Monoclinic Pb2Sn2S2TeSe from first principles

This crystal was derived from PbSnSTe (R3m; itself made from PbS by substitution) by making a 2 + 2 superlattice of Te and Se (11-20) planes.

The geometry is from PBEsol (VASP, 450 eV cutoff) under symmetry constraints. Values from the machine-learned potential PET-OMat-S follow a separate relaxation.

Computing times, on virtual CPUs of a shared server
Method | k-points | One run
PBEsol (VASP) | 4×4×3 | 3.7 min on 4 CPUs
HSE03 (VASP) | 2×2×2 | 6.4 min on 12 CPUs
PET-OMat-S | n/a | under 1 s on 1 CPU
One run is the wall time to compute the 16-atom cell from scratch, at fixed geometry with those k-points, plus any analysis of its bands, orbitals and charges, which differs between methods.

The formation energy's elemental references include the S8 molecule. A review of the runs doubts the band gap from HSE03 (VASP), as the step to a band edge, which was taken from another method's bands, may not hold here.

data_Pb2Sn2S2TeSe
_symmetry_space_group_name_H-M 'Pc'
_symmetry_Int_Tables_number 7
_cell_length_a 7.344
_cell_length_b 8.499
_cell_length_c 7.365
_cell_angle_alpha 90
_cell_angle_beta 109.48
_cell_angle_gamma 90
loop_
_atom_site_label
_atom_site_fract_x
_atom_site_fract_y
_atom_site_fract_z
S1 0.7569 0.6239 0.257
S2 0.7555 0.127 0.2477
Sn1 0.9892 0.3832 0.4883
Sn2 0.9781 0.1346 0.9996
Se1 0.2358 0.3751 0.2453
Te1 0.2421 0.1245 0.7466
Pb1 0.5152 0.3795 0.0113
Pb2 0.5271 0.1295 0.5043

Method | Formation energy (eV/atom) | Volume per atom (Å³) | Bulk modulus (GPa)
PBEsol | −0.438 | 27.09 | n/a
PET-OMat-S | −0.441 | 29.06 | 32

It has no band gap in PBEsol. Local-orbital optB88-vdW in the program CP2K disagrees on the band gap, giving 0.42 eV.

At 0 K, PET-OMat-S finds no imaginary vibration at the zone centre.